Relaxed structures: GaBNP

In GaBNP, every P atom was replaced by As or Sb. Each began in the structure of GaBNP, and the atoms and the lattice relaxed within its symmetry.

GaBNP (P-6m2), relaxed in LDA (GPAW):
{"group": "P-6m2", "cell": {"a": 3.206, "c": 6.593}, "sites": [["B", "1a", 0, 0, 0], ["Ga", "1d", "1/3", "2/3", 0.5], ["N", "1f", "2/3", "1/3", 0.5], ["P", "1c", "1/3", "2/3", 0]]}

GaBNAs (P-6m2), relaxed in PBE+D3(BJ) (VASP):
{"group": "P-6m2", "cell": {"a": 3.294, "c": 6.773}, "sites": [["As", "1c", "1/3", "2/3", 0], ["B", "1a", 0, 0, 0], ["Ga", "1d", "1/3", "2/3", 0.5], ["N", "1f", "2/3", "1/3", 0.5]]}

GaBNAs (P-6m2), relaxed in LDA (GPAW):
{"group": "P-6m2", "cell": {"a": 3.283, "c": 6.686}, "sites": [["As", "1c", "1/3", "2/3", 0], ["B", "1a", 0, 0, 0], ["Ga", "1d", "1/3", "2/3", 0.5], ["N", "1f", "2/3", "1/3", 0.5]]}

GaBNSb (P-6m2), unstable to distortion according to a learned potential, relaxed in PBE+D3(BJ) (VASP):
{"group": "P-6m2", "cell": {"a": 3.513, "c": 6.831}, "sites": [["B", "1a", 0, 0, 0], ["Ga", "1d", "1/3", "2/3", 0.5], ["N", "1f", "2/3", "1/3", 0.5], ["Sb", "1c", "1/3", "2/3", 0]]}

GaBNSb (P-6m2), unstable to distortion according to a learned potential, relaxed in LDA (GPAW):
{"group": "P-6m2", "cell": {"a": 3.469, "c": 6.772}, "sites": [["B", "1a", 0, 0, 0], ["Ga", "1d", "1/3", "2/3", 0.5], ["N", "1f", "2/3", "1/3", 0.5], ["Sb", "1c", "1/3", "2/3", 0]]}

GaBNAs (P-6m2), held on the lattice of GaBNP, relaxed in PBE+D3(BJ) (VASP):
{"group": "P-6m2", "cell": {"a": 3.202, "c": 6.685}, "sites": [["As", "1c", "1/3", "2/3", 0], ["B", "1a", 0, 0, 0], ["Ga", "1d", "1/3", "2/3", 0.5], ["N", "1f", "2/3", "1/3", 0.5]]}

GaBNAs (P-6m2), held on the lattice of GaBNP, relaxed in LDA (GPAW):
{"group": "P-6m2", "cell": {"a": 3.206, "c": 6.595}, "sites": [["As", "1c", "1/3", "2/3", 0], ["B", "1a", 0, 0, 0], ["Ga", "1d", "1/3", "2/3", 0.5], ["N", "1f", "2/3", "1/3", 0.5]]}
